Monoclinic Ba2Fe3CuGa10 from first principles

Ba2Fe3CuGa10 was derived from BaNi2Ga5 (Immm) by replacing Ni by Fe, then replacing 25% of the Fe by Cu in an ordered pattern.

Method
PBEsol: plane-wave DFT (our DFT code), gave the structure
HSE06: hybrid DFT (our DFT code), relaxed for itself
PET-OMat-S: machine-learned potential, relaxed for itself

Computing times, on virtual CPUs of a shared AMD EPYC server
Method | k-points | One run
PBEsol (our DFT code) | 6×6×5 | 2.8 min on 4 CPUs
r2SCAN (VASP) | 6×6×5 | not given
MGGAC (VASP) | 6×6×5 | not given
HSE06 (our DFT code) | 6×6×5 | 5.4 min on 16 CPUs
PET-OMat-S | n/a | under 1 s on 1 CPU
PBEsol+DMFT (w2dynamics) | 6×6×4 | not given
One run is the wall time to compute the 16-atom cell from scratch, at fixed geometry with those k-points, plus any analysis of its bands, orbitals and charges, which differs between methods. DMFT's k-points and times are for primitive cells, which can have fewer atoms, and one run covers its bands and all the iterations of its loop.

HSE06 tends to make a metal's bands too wide and its moments too large, so a GGA is often nearer to measurement. Bulk Ba2Fe3CuGa10 was computed with parallel spins. At its relaxed geometry under PBEsol, the lower of two antiparallel starts ends within 15 meV per magnetic atom, so the true order is left open.

Structure
Monoclinic, Cm (No. 8), with a = 11.021 Å, b = 6.976 Å, c = 8.131 Å, β = 111.6°
Cu 2a (0.7291, 0, 0.615)
Fe 2a (0.7236, 0, 0.112), 2a (0.2765, 0, 0.889), 2a (0.2765, 0, 0.388)
Ga 2a (0.4997, 0, 0.001), 2a (0.5001, 0, 0.498), 4b (0.1674, 0.308, 0.841), 4b (0.1670, 0.307, 0.327), 4b (0.3307, 0.184, 0.665), 4b (0.3341, 0.191, 0.167)
Ba 2a (0.9979, 0, 0.998), 2a (0.9981, 0, 0.500)

Properties
Formation energy (eV/atom): PBEsol gives −0.249, PET-OMat-S gives −0.203
Spin moment per atom (μB): PBEsol gives 0.20, HSE06 gives 0.51
Volume per atom (Å³): PBEsol gives 18.16, PET-OMat-S gives 19.34
Bulk modulus (GPa): PET-OMat-S gives 52

It has no band gap in PBEsol. It has none in HSE06 either. Dynamical mean-field theory (PBEsol+DMFT in w2dynamics; U = 6.6 eV and J = 0.82 eV on Fe d) describes the paramagnet at 600 K. Such results depend on U and J. The paramagnet is a Fermi liquid. It has a mass enhancement of 1.7 and unscreened d moments of up to 0.9 μB.

Stability
At 0 K, PET-OMat-S finds no imaginary vibration in a supercell of 64 atoms. Its PBEsol energy of mixing from BaFe2Ga5 and BaCu2Ga5 in the Immm structure is −6 meV/atom.